Relaxed structures: Ge3P4

In Ge3P4, every Ge atom was replaced by Sn or Pb. Each began in the structure of Ge3P4, and the atoms and the lattice relaxed within its symmetry.

Ge3P4 (P-43m), relaxed in r2SCAN (VASP):
{"group": "P-43m", "cell": {"a": 5.222}, "sites": [["Ge", "3c", 0, 0.5, 0.5], ["P", "4e", 0.2229, 0.2229, 0.2229]]}

Ge3P4 (P-43m), relaxed in PBEsol (VASP):
{"group": "P-43m", "cell": {"a": 5.167}, "sites": [["Ge", "3c", 0, 0.5, 0.5], ["P", "4e", 0.2162, 0.2162, 0.2162]]}

Ge3P4 (P-43m), relaxed in PBEsol+D3 (GPAW):
{"group": "P-43m", "cell": {"a": 5.145}, "sites": [["Ge", "3c", 0, 0.5, 0.5], ["P", "4e", 0.2142, 0.2142, 0.2142]]}

Ge3P4 (P-43m), relaxed in OFR2 (VASP):
{"group": "P-43m", "cell": {"a": 5.198}, "sites": [["Ge", "3c", 0, 0.5, 0.5], ["P", "4e", 0.2198, 0.2198, 0.2198]]}

Ge3P4 (P-43m), relaxed in revTPSS (VASP):
{"group": "P-43m", "cell": {"a": 5.221}, "sites": [["Ge", "3c", 0, 0.5, 0.5], ["P", "4e", 0.2192, 0.2192, 0.2192]]}

Ge3P4 (P-43m), relaxed in B3LYP (VASP):
{"group": "P-43m", "cell": {"a": 5.321}, "sites": [["Ge", "3c", 0, 0.5, 0.5], ["P", "4e", 0.2263, 0.2263, 0.2263]]}

Ge3P4 (P-43m), relaxed in HSE06 (VASP):
{"group": "P-43m", "cell": {"a": 5.209}, "sites": [["Ge", "3c", 0, 0.5, 0.5], ["P", "4e", 0.2226, 0.2226, 0.2226]]}

Ge3P4 (P-43m), relaxed in LDA (SIESTA):
{"group": "P-43m", "cell": {"a": 5.152}, "sites": [["Ge", "3c", 0, 0.5, 0.5], ["P", "4e", 0.2136, 0.2136, 0.2136]]}

Sn3P4 (P-43m), relaxed in PBEsol (VASP):
{"group": "P-43m", "cell": {"a": 5.533}, "sites": [["P", "4e", 0.2112, 0.2112, 0.2112], ["Sn", "3c", 0, 0.5, 0.5]]}

Sn3P4 (P-43m), relaxed in OFR2 (VASP):
{"group": "P-43m", "cell": {"a": 5.569}, "sites": [["P", "4e", 0.2156, 0.2156, 0.2156], ["Sn", "3c", 0, 0.5, 0.5]]}

Sn3P4 (P-43m), relaxed in revTPSS (VASP):
{"group": "P-43m", "cell": {"a": 5.581}, "sites": [["P", "4e", 0.2144, 0.2144, 0.2144], ["Sn", "3c", 0, 0.5, 0.5]]}

Sn3P4 (P-43m), relaxed in B3LYP (VASP):
{"group": "P-43m", "cell": {"a": 5.722}, "sites": [["P", "4e", 0.224, 0.224, 0.224], ["Sn", "3c", 0, 0.5, 0.5]]}

Pb3P4 (P-43m), relaxed in PBEsol (VASP):
{"group": "P-43m", "cell": {"a": 5.646}, "sites": [["P", "4e", 0.2002, 0.2002, 0.2002], ["Pb", "3c", 0, 0.5, 0.5]]}

Pb3P4 (P-43m), relaxed in PBEsol+D3 (GPAW) (doubtful: this method may have relaxed the cell to another structure than the given one):
{"group": "P-43m", "cell": {"a": 5.497}, "sites": [["P", "4e", 0.1517, 0.1517, 0.1517], ["Pb", "3c", 0, 0.5, 0.5]]}

Pb3P4 (P-43m), relaxed in OFR2 (VASP):
{"group": "P-43m", "cell": {"a": 5.722}, "sites": [["P", "4e", 0.2091, 0.2091, 0.2091], ["Pb", "3c", 0, 0.5, 0.5]]}

Pb3P4 (P-43m), relaxed in revTPSS (VASP):
{"group": "P-43m", "cell": {"a": 5.746}, "sites": [["P", "4e", 0.2066, 0.2066, 0.2066], ["Pb", "3c", 0, 0.5, 0.5]]}

Pb3P4 (P-43m), relaxed in HSE06 (VASP):
{"group": "P-43m", "cell": {"a": 5.746}, "sites": [["P", "4e", 0.2149, 0.2149, 0.2149], ["Pb", "3c", 0, 0.5, 0.5]]}

Pb3P4 (P-43m), relaxed in LDA (SIESTA) (doubtful: this method may have relaxed the cell to another structure than the given one):
{"group": "P-43m", "cell": {"a": 5.53}, "sites": [["P", "4e", 0.1515, 0.1515, 0.1515], ["Pb", "3c", 0, 0.5, 0.5]]}

Sn3P4 (P-43m), held on the lattice of Ge3P4, relaxed in r2SCAN (VASP):
{"group": "P-43m", "cell": {"a": 5.223}, "sites": [["P", "4e", 0.1979, 0.1979, 0.1979], ["Sn", "3c", 0, 0.5, 0.5]]}

Sn3P4 (P-43m), held on the lattice of Ge3P4, relaxed in PBEsol (VASP):
{"group": "P-43m", "cell": {"a": 5.166}, "sites": [["P", "4e", 0.1872, 0.1872, 0.1872], ["Sn", "3c", 0, 0.5, 0.5]]}

Sn3P4 (P-43m), held on the lattice of Ge3P4, relaxed in OFR2 (VASP):
{"group": "P-43m", "cell": {"a": 5.198}, "sites": [["P", "4e", 0.195, 0.195, 0.195], ["Sn", "3c", 0, 0.5, 0.5]]}

Sn3P4 (P-43m), held on the lattice of Ge3P4, relaxed in revTPSS (VASP):
{"group": "P-43m", "cell": {"a": 5.222}, "sites": [["P", "4e", 0.1926, 0.1926, 0.1926], ["Sn", "3c", 0, 0.5, 0.5]]}

Sn3P4 (P-43m), held on the lattice of Ge3P4, relaxed in HSE06 (VASP):
{"group": "P-43m", "cell": {"a": 5.209}, "sites": [["P", "4e", 0.1977, 0.1977, 0.1977], ["Sn", "3c", 0, 0.5, 0.5]]}
